Relaxed structures: YMnSi

In YMnSi, every Mn atom was replaced by Fe or Re. Each began in the structure of YMnSi, and the atoms and the lattice relaxed within its symmetry.

YReSi (P4/nmm), held on the lattice of YMnSi, relaxed in PBEsol:
{"group": "P4/nmm", "origin": 2, "cell": {"a": 3.876, "c": 7.082}, "sites": [["Re", "2a", 0.25, 0.75, 0], ["Si", "2c", 0.25, 0.25, 0.7751], ["Y", "2c", 0.25, 0.25, 0.3485]]}
